Relaxed structures from a DFT study of interstitial O in MoS2 (R3m)

They can include metastable forms and reference structures, such as a clean host or a free molecule. Learned potentials proposed many of the starting structures, and made any amorphous part.

A periodic cell (Mo16OS32, charge -2), relaxed in r2SCAN+rVV10:
49
Lattice="6.3508 -3.6667 -6.1949 0 7.3333 -6.1949 6.3508 3.6667 6.1949" pbc="T T T"
O 7.938 4.028 -9.55
S 4.783 0.948 -7.758
S 3.219 3.653 -7.793
S 7.942 0.964 -7.731
S 6.333 3.677 -7.658
S 9.55 3.676 -7.657
S 4.775 6.396 -7.736
S 7.94 6.381 -7.711
Mo 3.182 1.847 -6.213
Mo 6.347 1.841 -6.155
Mo 9.535 1.84 -6.153
Mo 4.737 4.577 -6.155
Mo 6.349 7.332 -6.179
Mo 9.532 7.331 -6.18
Mo 7.941 4.574 -6.124
S 6.329 -1.812 -4.695
S 3.1 3.702 -4.668
S 4.742 0.916 -4.636
S 7.94 0.9 -4.615
S 6.326 3.667 -4.585
S 9.556 3.668 -4.584
S 4.729 6.435 -4.635
S 7.941 6.437 -4.61
S 11.152 6.435 -4.636
S 1.588 6.635 -4.498
S 6.354 1.814 -1.564
S 9.525 1.813 -1.566
S 3.174 1.852 -1.578
S 4.748 4.613 -1.559
S 7.94 4.582 -1.56
S 6.311 7.319 -1.597
S 4.755 10.062 -1.542
Mo 7.941 8.238 -0.149
Mo 0.037 0.004 -0.027
Mo 3.143 0.004 -0.026
Mo 7.94 2.742 -0.021
Mo 1.589 2.77 -0.022
Mo 4.779 2.774 -0.028
Mo 11.099 2.776 -0.032
Mo 6.35 5.514 -0.016
Mo 4.793 8.243 0.04
S 6.347 1.847 1.543
S 9.535 1.847 1.542
S 3.196 1.853 1.503
S 7.942 4.587 1.525
S 6.43 7.369 1.528
S 4.789 4.583 1.561
S 7.941 2.767 4.575
S 6.355 5.519 4.615

A periodic cell (Mo16OS32), relaxed in r2SCAN+rVV10:
49
Lattice="6.3508 -3.6667 -6.1949 0 7.3333 -6.1949 6.3508 3.6667 6.1949" pbc="T T T"
Mo 6.359 3.668 -12.349
S 7.938 0.961 -7.756
S 4.801 6.389 -7.756
S 4.763 0.915 -7.729
S 3.175 3.665 -7.728
S 6.368 3.674 -7.718
S 9.527 3.654 -7.679
S 7.926 6.423 -7.677
S 11.126 6.422 -7.674
Mo 4.758 -0.923 -6.177
Mo 7.894 -0.892 -6.243
Mo 3.176 1.833 -6.179
Mo 6.353 1.837 -6.175
Mo 9.526 1.824 -6.157
Mo 1.581 4.58 -6.174
Mo 4.769 4.58 -6.175
Mo 3.176 7.279 -6.241
Mo 6.34 7.336 -6.157
Mo 7.938 4.582 -6.14
Mo 11.114 4.582 -6.138
Mo 9.526 7.334 -6.138
S 6.366 -1.814 -4.632
S 4.76 0.915 -4.624
S 7.93 0.894 -4.63
S 3.176 3.663 -4.621
S 6.342 3.659 -4.604
S 9.525 3.651 -4.586
S 1.613 6.416 -4.628
S 4.739 6.416 -4.629
S 7.925 6.422 -4.586
S 11.125 6.422 -4.584
S 3.175 1.83 -1.573
S 6.392 1.81 -1.565
S 12.663 1.81 -1.56
S 4.764 4.63 -1.564
S 7.9 10.056 -1.558
S 9.528 1.811 -1.527
S 7.939 4.582 -1.535
S 6.333 7.343 -1.523
Mo 4.811 2.776 -0.054
Mo 7.945 2.744 0.015
Mo 6.349 5.504 0.018
S 3.181 1.835 1.342
S 9.526 1.846 1.589
S 6.336 1.854 1.559
S 4.773 4.559 1.562
S 7.941 4.58 1.569
S 6.36 7.324 1.592
O 3.198 1.839 2.824

A periodic cell (Mo32OS64), relaxed in r2SCAN+rVV10:
97
Lattice="-12.7017 0 0 -6.3508 -11 0 -6.3508 -3.6667 12.3898" pbc="T T T"
Mo -15.878 -10.999 0.029
Mo -17.466 -8.249 0.03
Mo -14.29 -8.249 0.03
Mo -11.114 -8.249 0.027
Mo -7.939 -8.248 0.028
Mo -12.701 -5.5 0.026
Mo -9.527 -5.499 0.017
Mo -6.353 -5.5 0.027
Mo -11.114 -2.75 0.026
Mo -7.94 -2.75 0.026
Mo -19.045 -10.994 0.058
Mo -12.71 -10.995 0.055
Mo -9.527 -10.999 0.052
Mo -15.878 -5.508 0.056
Mo -14.289 -2.75 0.052
Mo -4.764 -2.75 0.051
S -15.878 -9.166 1.581
S -12.703 -9.154 1.59
S -9.527 -9.156 1.588
S -6.35 -9.153 1.592
S -14.279 -6.423 1.59
S -11.11 -6.414 1.575
S -7.943 -6.413 1.575
S -4.774 -6.423 1.59
S -12.692 -3.672 1.587
S -9.527 -3.671 1.575
S -6.361 -3.671 1.587
S -3.176 -3.671 1.609
S -11.102 -0.922 1.591
S -7.95 -0.922 1.59
S -4.768 -0.914 1.609
S -1.584 -0.914 1.609
S -19.045 -10.997 4.631
S -15.876 -10.986 4.633
S -12.706 -10.997 4.63
S -9.525 -11.005 4.63
S -17.452 -8.257 4.633
S -14.3 -8.257 4.633
S -11.146 -8.279 4.588
S -7.904 -8.28 4.588
S -15.876 -5.507 4.63
S -12.742 -5.514 4.59
S -9.527 -5.5 4.572
S -6.308 -5.516 4.587
S -14.292 -2.748 4.63
S -11.121 -2.707 4.59
S -7.93 -2.706 4.587
S -4.758 -2.747 4.629
Mo -9.526 -7.379 6.102
Mo -11.153 -4.561 6.104
Mo -7.899 -4.561 6.099
Mo -17.464 -10.083 6.192
Mo -14.289 -10.083 6.192
Mo -11.119 -10.083 6.176
Mo -7.933 -10.083 6.176
Mo -15.877 -7.333 6.192
Mo -12.703 -7.334 6.165
Mo -6.349 -7.334 6.163
Mo -14.292 -4.588 6.176
Mo -4.76 -4.588 6.175
Mo -12.698 -1.829 6.177
Mo -9.526 -1.832 6.164
Mo -6.354 -1.828 6.175
Mo -3.175 -1.833 6.184
S -9.523 -5.5 7.5
S -19.056 -11.002 7.742
S -15.876 -11.011 7.742
S -12.697 -11.003 7.742
S -9.527 -10.996 7.736
S -17.474 -8.244 7.742
S -14.28 -8.245 7.742
S -11.1 -8.238 7.708
S -7.951 -8.237 7.709
S -15.878 -5.495 7.742
S -12.684 -5.495 7.71
S -6.369 -5.495 7.707
S -14.286 -2.753 7.736
S -11.109 -2.767 7.71
S -7.942 -2.769 7.707
S -4.766 -2.753 7.734
O -9.51 -5.496 8.974
S -22.228 -12.833 10.864
S -19.053 -12.84 10.87
S -15.877 -12.846 10.869
S -12.702 -12.84 10.871
S -20.647 -10.079 10.87
S -17.468 -10.085 10.857
S -14.286 -10.085 10.857
S -11.108 -10.079 10.87
S -9.526 -7.357 10.911
S -19.064 -7.326 10.869
S -15.877 -7.329 10.856
S -12.691 -7.327 10.869
S -17.471 -4.579 10.87
S -14.283 -4.579 10.87
S -11.135 -4.571 10.91
S -7.915 -4.57 10.912

A periodic cell (Mo16OS32), relaxed in HSE06:
49
Lattice="6.3508 -3.6667 -6.1949 0 7.3333 -6.1949 6.3508 3.6667 6.1949" pbc="T T T"
Mo 6.36 3.667 -12.351
S 4.762 0.917 -7.708
S 7.937 0.961 -7.735
S 3.175 3.667 -7.707
S 6.366 3.676 -7.698
S 9.526 3.654 -7.66
S 4.799 6.391 -7.735
S 7.928 6.421 -7.661
S 11.128 6.424 -7.658
Mo 4.758 -0.924 -6.177
Mo 7.894 -0.894 -6.242
Mo 3.176 1.834 -6.176
Mo 6.354 1.837 -6.174
Mo 9.527 1.824 -6.157
Mo 1.581 4.579 -6.173
Mo 4.769 4.579 -6.173
Mo 3.176 7.281 -6.239
Mo 6.343 7.334 -6.159
Mo 7.94 4.581 -6.14
Mo 11.115 4.582 -6.139
Mo 9.526 7.332 -6.141
S 6.364 -1.815 -4.65
S 4.761 0.914 -4.642
S 7.93 0.895 -4.648
S 3.175 3.665 -4.638
S 6.343 3.66 -4.622
S 9.527 3.652 -4.605
S 1.612 6.417 -4.645
S 4.742 6.418 -4.646
S 7.927 6.423 -4.607
S 11.126 6.423 -4.605
S 3.174 1.832 -1.551
S 6.391 1.811 -1.543
S 9.527 1.813 -1.508
S 12.662 1.812 -1.54
S 4.764 4.628 -1.541
S 7.94 4.584 -1.514
S 6.335 7.342 -1.504
S 7.902 10.058 -1.538
Mo 4.809 2.773 -0.051
Mo 7.945 2.743 0.016
Mo 6.35 5.503 0.02
S 3.176 1.836 1.328
S 6.338 1.85 1.542
S 4.773 4.559 1.545
S 9.526 1.842 1.569
S 7.941 4.58 1.553
S 6.359 7.325 1.573
O 3.185 1.841 2.782

A periodic cell (Mo16OS32, charge -2), relaxed in HSE06:
49
Lattice="6.3508 -3.6667 -6.1949 0 7.3333 -6.1949 6.3508 3.6667 6.1949" pbc="T T T"
O 7.94 4.007 -9.574
S 3.241 3.651 -7.78
S 4.787 0.944 -7.742
S 7.94 0.966 -7.714
S 4.772 6.394 -7.704
S 7.939 6.397 -7.679
S 11.108 6.395 -7.704
S 6.33 3.682 -7.64
S 9.549 3.683 -7.641
Mo 6.348 1.842 -6.158
Mo 9.533 1.843 -6.159
Mo 6.344 7.334 -6.171
Mo 9.536 7.333 -6.17
Mo 4.749 4.577 -6.149
Mo 7.941 4.575 -6.129
Mo 11.131 4.577 -6.149
S 6.328 -1.797 -4.71
S 4.742 0.917 -4.66
S 3.1 3.694 -4.694
S 7.941 0.905 -4.64
S 6.33 3.662 -4.601
S 9.55 3.662 -4.601
S 4.729 6.43 -4.645
S 7.94 6.438 -4.625
S 11.152 6.43 -4.645
S 1.59 6.633 -4.501
S 0.008 1.851 -1.559
S 3.171 1.85 -1.56
S 6.288 7.319 -1.585
S 6.353 1.811 -1.544
S 9.528 1.81 -1.543
S 4.742 4.612 -1.548
S 7.94 4.582 -1.548
Mo 7.942 8.213 -0.178
Mo 0.027 0.012 -0.012
Mo 3.152 0.012 -0.013
Mo 7.941 2.743 -0.023
Mo 1.59 2.772 -0.022
Mo 4.777 2.773 -0.032
Mo 11.105 2.772 -0.031
Mo 6.347 5.508 -0.025
Mo 9.534 5.508 -0.025
S 3.205 1.871 1.483
S 6.346 1.854 1.523
S 9.536 1.853 1.523
S 4.788 4.583 1.534
S 7.94 4.59 1.498
S 6.43 7.361 1.5
S 7.94 2.767 4.612

A periodic cell (Mo16OS32), relaxed in DD-RSH-CAM:
49
Lattice="6.3508 -3.6667 -6.1949 0 7.3333 -6.1949 6.3508 3.6667 6.1949" pbc="T T T"
Mo 6.36 3.667 -12.352
S 4.762 0.917 -7.708
S 7.937 0.961 -7.733
S 3.175 3.667 -7.707
S 6.365 3.675 -7.698
S 9.526 3.655 -7.661
S 4.798 6.391 -7.733
S 7.929 6.42 -7.662
S 11.127 6.423 -7.659
Mo 4.758 -0.924 -6.177
Mo 7.895 -0.894 -6.24
Mo 3.176 1.834 -6.177
Mo 6.354 1.837 -6.174
Mo 9.527 1.824 -6.158
Mo 1.581 4.579 -6.173
Mo 4.77 4.579 -6.173
Mo 3.176 7.281 -6.236
Mo 6.343 7.334 -6.159
Mo 7.94 4.581 -6.141
Mo 11.115 4.582 -6.14
Mo 9.527 7.332 -6.142
S 6.363 -1.816 -4.649
S 4.761 0.914 -4.643
S 7.93 0.896 -4.648
S 3.175 3.665 -4.638
S 6.344 3.66 -4.623
S 9.527 3.652 -4.607
S 1.611 6.416 -4.644
S 4.743 6.416 -4.646
S 7.928 6.423 -4.609
S 11.125 6.423 -4.607
S 3.174 1.832 -1.547
S 6.39 1.811 -1.542
S 9.527 1.814 -1.508
S 12.663 1.812 -1.539
S 4.764 4.627 -1.54
S 7.939 4.584 -1.514
S 6.335 7.342 -1.504
S 7.903 10.059 -1.537
Mo 7.945 2.743 0.016
Mo 4.809 2.773 -0.048
Mo 6.35 5.503 0.02
S 3.176 1.836 1.331
S 6.339 1.85 1.543
S 4.773 4.561 1.546
S 9.526 1.842 1.568
S 7.941 4.58 1.552
S 6.358 7.325 1.572
O 3.185 1.841 2.775

A periodic cell (Mo16OS32, charge -2), relaxed in DD-RSH-CAM:
49
Lattice="6.3508 -3.6667 -6.1949 0 7.3333 -6.1949 6.3508 3.6667 6.1949" pbc="T T T"
O 7.94 4 -9.578
S 3.244 3.651 -7.782
S 4.787 0.943 -7.742
S 7.939 0.964 -7.714
S 4.772 6.395 -7.702
S 7.939 6.399 -7.677
S 11.107 6.396 -7.701
S 6.331 3.683 -7.64
S 9.547 3.684 -7.641
Mo 6.348 1.842 -6.159
Mo 9.533 1.843 -6.16
Mo 6.344 7.334 -6.169
Mo 9.536 7.333 -6.168
Mo 4.75 4.577 -6.148
Mo 7.941 4.575 -6.128
Mo 11.13 4.577 -6.149
S 6.328 -1.796 -4.71
S 4.742 0.917 -4.661
S 3.098 3.695 -4.697
S 7.941 0.905 -4.641
S 6.33 3.662 -4.602
S 9.55 3.661 -4.601
S 4.728 6.429 -4.643
S 7.94 6.437 -4.624
S 11.152 6.428 -4.644
S 1.59 6.643 -4.493
S 0.007 1.849 -1.558
S 3.171 1.848 -1.559
S 6.285 7.318 -1.587
S 6.353 1.81 -1.543
S 9.528 1.81 -1.542
S 4.742 4.611 -1.548
S 7.94 4.582 -1.548
Mo 7.942 8.208 -0.184
Mo 0.027 0.012 -0.01
Mo 3.152 0.012 -0.01
Mo 7.941 2.744 -0.023
Mo 1.59 2.772 -0.023
Mo 4.777 2.773 -0.032
Mo 11.106 2.772 -0.031
Mo 6.346 5.509 -0.027
Mo 9.536 5.509 -0.026
S 3.205 1.872 1.482
S 6.346 1.855 1.522
S 9.536 1.854 1.523
S 4.788 4.584 1.532
S 7.94 4.592 1.496
S 6.431 7.361 1.497
S 7.94 2.766 4.616
